Relaxed structures: TiPN3

In TiPN3, one N atom in 18 (next to 1 P) was replaced by C, O or S. All runs used one cell of 30 atoms, in which the atoms and the lattice relaxed.

TiPN3 (Amm2), relaxed in PBE:
{"group": "Amm2", "cell": {"a": 2.837, "b": 5.342, "c": 8.582}, "sites": [["N", "2a", 0, 0, 0.1866], ["N", "4e", 0.5, 0.2449, 0.473], ["P", "2b", 0.5, 0, 0.0745], ["Ti", "2a", 0, 0, 0.4211]]}

C substituting for N (next to 1 P) in TiPN3 (Amm2), 1 in 18, spin-polarized, relaxed in PBE:
30
Lattice="5.6849 -2.6828 -4.3268 -5.6847 2.6691 -4.3181 5.6849 5.352 0.0083" pbc="T T T"
N 2.846 -0.024 -7.056
N 2.846 5.348 -7.024
N 5.689 5.326 -7.04
Ti 2.855 -0.041 -5.058
Ti 5.675 -0.002 -4.99
Ti 5.676 5.301 -5.044
Ti -0.006 5.361 -5.008
Ti 2.858 5.361 -5.002
N 4.292 -1.344 -4.574
C 1.42 1.334 -4.624
N -1.412 4.026 -4.56
N 4.226 4.006 -4.56
N 1.411 6.674 -4.572
N -1.43 1.289 -4.542
N 4.274 1.277 -4.514
N 7.116 1.313 -4.546
N 7.108 4.037 -4.54
N 1.411 4.091 -4.488
P -4.261 2.668 -3.691
P -1.412 2.664 -3.687
P 4.254 2.658 -3.668
P 7.107 2.664 -3.662
P 9.949 2.661 -3.679
P 1.418 2.724 -3.63
N -0.011 2.688 -2.683
N 2.843 2.683 -2.676
N 5.685 2.678 -2.707
Ti 2.84 2.669 -0.663
N 1.432 1.38 -0.209
N 4.262 3.969 -0.2

O substituting for N (next to 1 P) in TiPN3 (Amm2), 1 in 18, spin-polarized, relaxed in PBE:
30
Lattice="5.6496 -2.6774 -4.3061 -5.6506 2.6853 -4.3123 5.649 5.3604 -0.0042" pbc="T T T"
N 2.827 -0.008 -7.002
N 2.824 5.362 -7.015
N 5.643 5.367 -7.007
Ti 2.893 -0.05 -4.992
Ti 5.689 0.022 -4.999
Ti 5.586 5.319 -4.993
Ti -0.021 5.361 -5.006
Ti 2.793 5.382 -5.008
N 4.222 -1.338 -4.57
N 4.216 1.308 -4.552
N 7.057 1.384 -4.594
N 1.421 4.024 -4.571
N 4.259 4.023 -4.573
N 1.415 6.686 -4.551
N -1.395 1.31 -4.539
O 1.413 1.38 -4.519
N -1.418 4.038 -4.543
N 7.059 4.151 -4.418
P -4.239 2.682 -3.662
P -1.415 2.679 -3.676
P 1.415 2.718 -3.656
P 4.238 2.666 -3.68
P 7.059 2.708 -3.662
P 9.886 2.671 -3.668
N 0.014 2.658 -2.718
N 2.82 2.661 -2.721
N 5.637 2.666 -2.707
Ti 2.823 2.684 -0.687
N 1.406 1.376 -0.2
N 4.241 3.992 -0.233
